Relaxed structures: Ga2Al2N3As

In Ga2Al2N3As at 5 GPa, every As atom was replaced by P or Sb. Each began in the structure of Ga2Al2N3As, and the atoms and the lattice relaxed at 5 GPa within its symmetry.

Ga2Al2N3As (P3m1), at 5 GPa, relaxed in LDA (VASP):
{"group": "P3m1", "cell": {"a": 3.228, "c": 11.078}, "sites": [["Al", "1a", 0, 0, 0.2046], ["Al", "1c", "2/3", "1/3", 0.9907], ["As", "1a", 0, 0, 0.4239], ["Ga", "1a", 0, 0, 0.7699], ["Ga", "1c", "2/3", "1/3", 0.545], ["N", "1a", 0, 0, 0.9462], ["N", "1c", "2/3", "1/3", 0.161], ["N", "1c", "2/3", "1/3", 0.7187]]}

Ga2Al2N3As (P3m1), at 5 GPa, relaxed in MS2 (VASP):
{"group": "P3m1", "cell": {"a": 3.25, "c": 11.063}, "sites": [["Al", "1a", 0, 0, 0.205], ["Al", "1c", "2/3", "1/3", 0.9902], ["As", "1a", 0, 0, 0.4258], ["Ga", "1a", 0, 0, 0.7685], ["Ga", "1c", "2/3", "1/3", 0.5448], ["N", "1a", 0, 0, 0.9459], ["N", "1c", "2/3", "1/3", 0.1612], ["N", "1c", "2/3", "1/3", 0.7186]]}

Ga2Al2N3As (P3m1), at 5 GPa, relaxed in r2SCAN-L (VASP):
{"group": "P3m1", "cell": {"a": 3.264, "c": 11.113}, "sites": [["Al", "1a", 0, 0, 0.2046], ["Al", "1c", "2/3", "1/3", 0.9915], ["As", "1a", 0, 0, 0.4239], ["Ga", "1a", 0, 0, 0.7698], ["Ga", "1c", "2/3", "1/3", 0.5429], ["N", "1a", 0, 0, 0.9478], ["N", "1c", "2/3", "1/3", 0.1615], ["N", "1c", "2/3", "1/3", 0.7179]]}

Ga2Al2N3P (P3m1), at 5 GPa, relaxed in r2SCAN (our DFT code):
{"group": "P3m1", "cell": {"a": 3.264, "c": 10.799}, "sites": [["Al", "1a", 0, 0, 0.213], ["Al", "1c", "2/3", "1/3", 0.9926], ["Ga", "1a", 0, 0, 0.7649], ["Ga", "1c", "2/3", "1/3", 0.5329], ["N", "1a", 0, 0, 0.9466], ["N", "1c", "2/3", "1/3", 0.1671], ["N", "1c", "2/3", "1/3", 0.7129], ["P", "1a", 0, 0, 0.4301]]}

Ga2Al2N3P (P3m1), at 5 GPa, relaxed in PBEsol (our DFT code):
{"group": "P3m1", "cell": {"a": 3.258, "c": 10.813}, "sites": [["Al", "1a", 0, 0, 0.2124], ["Al", "1c", "2/3", "1/3", 0.9924], ["Ga", "1a", 0, 0, 0.7652], ["Ga", "1c", "2/3", "1/3", 0.5338], ["N", "1a", 0, 0, 0.9467], ["N", "1c", "2/3", "1/3", 0.1671], ["N", "1c", "2/3", "1/3", 0.7133], ["P", "1a", 0, 0, 0.4292]]}

Ga2Al2N3P (P3m1), at 5 GPa, relaxed in LDA (VASP):
{"group": "P3m1", "cell": {"a": 3.237, "c": 10.745}, "sites": [["Al", "1a", 0, 0, 0.2126], ["Al", "1c", "2/3", "1/3", 0.9922], ["Ga", "1a", 0, 0, 0.765], ["Ga", "1c", "2/3", "1/3", 0.534], ["N", "1a", 0, 0, 0.9463], ["N", "1c", "2/3", "1/3", 0.167], ["N", "1c", "2/3", "1/3", 0.7133], ["P", "1a", 0, 0, 0.4296]]}

Ga2Al2N3P (P3m1), at 5 GPa, relaxed in MS2 (VASP):
{"group": "P3m1", "cell": {"a": 3.252, "c": 10.766}, "sites": [["Al", "1a", 0, 0, 0.2127], ["Al", "1c", "2/3", "1/3", 0.9916], ["Ga", "1a", 0, 0, 0.765], ["Ga", "1c", "2/3", "1/3", 0.5345], ["N", "1a", 0, 0, 0.9458], ["N", "1c", "2/3", "1/3", 0.1664], ["N", "1c", "2/3", "1/3", 0.7135], ["P", "1a", 0, 0, 0.4304]]}

Ga2Al2N3P (P3m1), at 5 GPa, relaxed in r2SCAN-L (VASP):
{"group": "P3m1", "cell": {"a": 3.261, "c": 10.82}, "sites": [["Al", "1a", 0, 0, 0.2134], ["Al", "1c", "2/3", "1/3", 0.9933], ["Ga", "1a", 0, 0, 0.7653], ["Ga", "1c", "2/3", "1/3", 0.5323], ["N", "1a", 0, 0, 0.9473], ["N", "1c", "2/3", "1/3", 0.1673], ["N", "1c", "2/3", "1/3", 0.7124], ["P", "1a", 0, 0, 0.4288]]}

Ga2Al2N3P (P3m1), at 5 GPa, relaxed in HSE06 (our DFT code):
{"group": "P3m1", "cell": {"a": 3.264, "c": 10.787}, "sites": [["Al", "1a", 0, 0, 0.2128], ["Al", "1c", "2/3", "1/3", 0.9927], ["Ga", "1a", 0, 0, 0.7651], ["Ga", "1c", "2/3", "1/3", 0.5329], ["N", "1a", 0, 0, 0.9466], ["N", "1c", "2/3", "1/3", 0.167], ["N", "1c", "2/3", "1/3", 0.7134], ["P", "1a", 0, 0, 0.4297]]}

Ga2Al2N3Sb (P3m1), at 5 GPa, relaxed in r2SCAN (our DFT code):
{"group": "P3m1", "cell": {"a": 3.093, "c": 13.551}, "sites": [["Al", "1a", 0, 0, 0.1696], ["Al", "1c", "2/3", "1/3", 0.9869], ["Ga", "1a", 0, 0, 0.8008], ["Ga", "1c", "2/3", "1/3", 0.6064], ["N", "1a", 0, 0, 0.9455], ["N", "1c", "2/3", "1/3", 0.1265], ["N", "1c", "2/3", "1/3", 0.7536], ["Sb", "1a", 0, 0, 0.3707]]}

Ga2Al2N3Sb (P3m1), at 5 GPa, relaxed in PBEsol (our DFT code):
{"group": "P3m1", "cell": {"a": 3.091, "c": 13.333}, "sites": [["Al", "1a", 0, 0, 0.1731], ["Al", "1c", "2/3", "1/3", 0.9869], ["Ga", "1a", 0, 0, 0.7979], ["Ga", "1c", "2/3", "1/3", 0.5999], ["N", "1a", 0, 0, 0.9449], ["N", "1c", "2/3", "1/3", 0.1292], ["N", "1c", "2/3", "1/3", 0.75], ["Sb", "1a", 0, 0, 0.3779]]}

Ga2Al2N3Sb (P3m1), at 5 GPa, relaxed in LDA (VASP):
{"group": "P3m1", "cell": {"a": 3.073, "c": 13.254}, "sites": [["Al", "1a", 0, 0, 0.1729], ["Al", "1c", "2/3", "1/3", 0.9867], ["Ga", "1a", 0, 0, 0.7979], ["Ga", "1c", "2/3", "1/3", 0.6006], ["N", "1a", 0, 0, 0.9445], ["N", "1c", "2/3", "1/3", 0.129], ["N", "1c", "2/3", "1/3", 0.7503], ["Sb", "1a", 0, 0, 0.3781]]}

Ga2Al2N3Sb (P3m1), at 5 GPa, relaxed in MS2 (VASP):
{"group": "P3m1", "cell": {"a": 3.081, "c": 13.289}, "sites": [["Al", "1a", 0, 0, 0.1733], ["Al", "1c", "2/3", "1/3", 0.9867], ["Ga", "1a", 0, 0, 0.7978], ["Ga", "1c", "2/3", "1/3", 0.6002], ["N", "1a", 0, 0, 0.9444], ["N", "1c", "2/3", "1/3", 0.1289], ["N", "1c", "2/3", "1/3", 0.7499], ["Sb", "1a", 0, 0, 0.3789]]}

Ga2Al2N3Sb (P3m1), at 5 GPa, relaxed in r2SCAN-L (VASP):
{"group": "P3m1", "cell": {"a": 3.096, "c": 13.557}, "sites": [["Al", "1a", 0, 0, 0.1698], ["Al", "1c", "2/3", "1/3", 0.9874], ["Ga", "1a", 0, 0, 0.8011], ["Ga", "1c", "2/3", "1/3", 0.6054], ["N", "1a", 0, 0, 0.9462], ["N", "1c", "2/3", "1/3", 0.1268], ["N", "1c", "2/3", "1/3", 0.7533], ["Sb", "1a", 0, 0, 0.3701]]}

Ga2Al2N3Sb (P3m1), at 5 GPa, relaxed in HSE06 (our DFT code):
{"group": "P3m1", "cell": {"a": 3.097, "c": 13.354}, "sites": [["Al", "1a", 0, 0, 0.172], ["Al", "1c", "2/3", "1/3", 0.9871], ["Ga", "1a", 0, 0, 0.7987], ["Ga", "1c", "2/3", "1/3", 0.601], ["N", "1a", 0, 0, 0.9454], ["N", "1c", "2/3", "1/3", 0.1288], ["N", "1c", "2/3", "1/3", 0.751], ["Sb", "1a", 0, 0, 0.376]]}
